Crystal record: MgAl2Sb2Cl2 (R-3m)

This crystal was built from MgAl2P2I2 (R-3m; itself made from MgAl2Se4 by substitution) by replacing I by Cl, then replacing P by Sb.

The geometry is from PBE+D3(BJ) (our DFT code, 420 eV cutoff) under symmetry constraints. Single-point runs followed with G0W0@PBE (VASP) and r2SCAN+D4 (our DFT code). Values from the machine-learned potential PET-MAD-S 1.6+D3(BJ) follow a separate relaxation.

Computing times, on virtual CPUs of a shared Intel Xeon (Granite Rapids) server
Method | k-points | One run
PBE+D3(BJ) (our DFT code) | 7×7×7 | 43 s on 1 CPU
r2SCAN+D4 (our DFT code) | 7×7×7 | 32 s on 1 CPU
r2SCAN0+D4 (our DFT code) | 4×4×4 | 6.7 min on 1 CPU
G0W0@PBE (VASP) | 3×3×3 | not given
PET-MAD-S 1.6+D3(BJ) | n/a | under 1 s on 1 CPU
One run is the wall time to compute the 7-atom cell from scratch, at fixed geometry with those k-points, plus any analysis of its bands, orbitals and charges, which differs between methods.

The G0W0@PBE k-mesh misses a band edge, which was reached by a step of 0.31 eV along the PBE+D3(BJ) bands.

The crystal is trigonal, R-3m (No. 166, hexagonal axes), with a = 4.102 Å, c = 37.825 Å. Its sites are Mg 3a (0, 0, 0); Al 6c (0, 0, 0.1884); Sb 6c (0, 0, 0.1137); Cl 6c (0, 0, 0.3020). Mg has 6 Cl at 2.65 Å.

Property | Method and value
Band gap (eV) | PBE+D3(BJ) gives 0.33, G0W0@PBE gives 1.10, r2SCAN+D4 gives 0.62
Formation energy (eV/atom) | PBE+D3(BJ) gives −0.749, PET-MAD-S 1.6+D3(BJ) gives −0.883
Volume per atom (Å³) | PBE+D3(BJ) gives 26.24, PET-MAD-S 1.6+D3(BJ) gives 27.20
Bulk modulus (GPa) | PBE+D3(BJ) gives 25, PET-MAD-S 1.6+D3(BJ) gives 21
Harmonic-mean electron mass (m_e) | PBE+D3(BJ) gives 0.262
Harmonic-mean hole mass (m_e) | PBE+D3(BJ) gives 0.28

In PBE+D3(BJ) the gap is indirect; the valence edge is mainly Sb p. The hybrid r2SCAN0+D4 in our DFT code disagrees on the band gap, giving 1.65 eV.

At 0 K, PBE+D3(BJ) finds no imaginary vibration at the zone centre.